Magnetic moments of Eu3Pd6Sn5 (Pmmn)

The starting structure is that of Nd3Pd6Sb5 (Pmmn), with Nd replaced by Eu, and Sb replaced by Sn.

VASP relaxed the atoms and the lattice in PBE+U, with PBE PAW potentials (Pd, Sn_d, Eu), a 520 eV cutoff, Gaussian smearing of 0.1 eV, U = 6 eV on Eu f and 6×2×3 k-points along the computed cell's own vectors. The spins are collinear and spin–orbit coupling is left out, so no moment has an orbital part. An atom's moment is the part within a sphere round it, so the atoms' moments needn't add up to the cell's. In a test, a search of spin orders like the one below ended with antiparallel spins for three in four known antiferromagnets, and with parallel ones for seven in eight ferromagnets.

Computing times, on virtual CPUs of a shared Intel Xeon server
Method | k-points | Work | Runs | Total CPU time
PBE+U (VASP) | 6×2×3 | 1 cell of 28 atoms, relaxed | 5 | 98 h
A total includes any relaxation, mostly from another method's geometry, and further runs for band edges, spin states, other properties or references, whose cells and meshes can differ.

The PBE+U formation energy is against the pure elements, each relaxed by the same method, and has no fitted corrections. In a test on known compounds, such values lay typically 0.05 eV per atom from measured enthalpies, and over 0.18 in one case of ten. It doesn't show whether the crystal is stable against other compounds.

The crystal is orthorhombic (Pmmn). Its 28-atom cell in POSCAR format:
Eu3Pd6Sn5
1.0
4.6036 0 0
0 13.7381 0
0 0 9.9247
Pd Sn Eu
12 10 6
Direct
0 0.6274 0.0316
0.5 0.8726 0.9684
0 0.3726 0.0316
0.5 0.1274 0.9684
0.5 0.5 0.0653
0 0 0.9347
0 0.8317 0.3695
0.5 0.6683 0.6305
0 0.1683 0.3695
0.5 0.3317 0.6305
0.5 0.5 0.454
0 0 0.546
0 0.6363 0.4869
0.5 0.8637 0.5131
0 0.3637 0.4869
0.5 0.1363 0.5131
0 0.8293 0.0928
0.5 0.6707 0.9072
0 0.1707 0.0928
0.5 0.3293 0.9072
0 0.5 0.2433
0.5 0 0.7567
0 0.5 0.7676
0.5 0 0.2324
0 0.8076 0.7462
0.5 0.6924 0.2538
0 0.1924 0.7462
0.5 0.3076 0.2538

Spin moments in μB, in the same order of atoms:
PBE+U: 0.00 0.00 0.00 0.00 −0.01 −0.01 −0.01 −0.01 −0.01 −0.01 −0.01 −0.01 0.00 0.00 0.00 0.00 0.00 0.00 0.00 0.00 −0.01 −0.01 6.74 6.74 6.71 6.71 6.71 6.71

Property | Method and value
Net spin moment of the 28-atom cell | PBE+U gives 42.56 μB
Formation energy | PBE+U gives −0.695 eV/atom
Volume | PBE+U gives 22.42 Å³ per atom

In PBE+U the state given has parallel spins, and no gap or one of under 0.1 eV. Its spins started with sizes of 7 μB on Eu. The crystal was first relaxed from a start with parallel spins, and two other patterns of signs were then tried at that geometry. The first state is the one given. The nearest other had antiparallel spins that cancel, and lay within 1 meV per atom of Eu of it, above or below. So small a difference leaves the true order open. The relaxation kept the symmetry of the atoms and their starting spins. Any distortions of under 0.02 Å were then averaged out.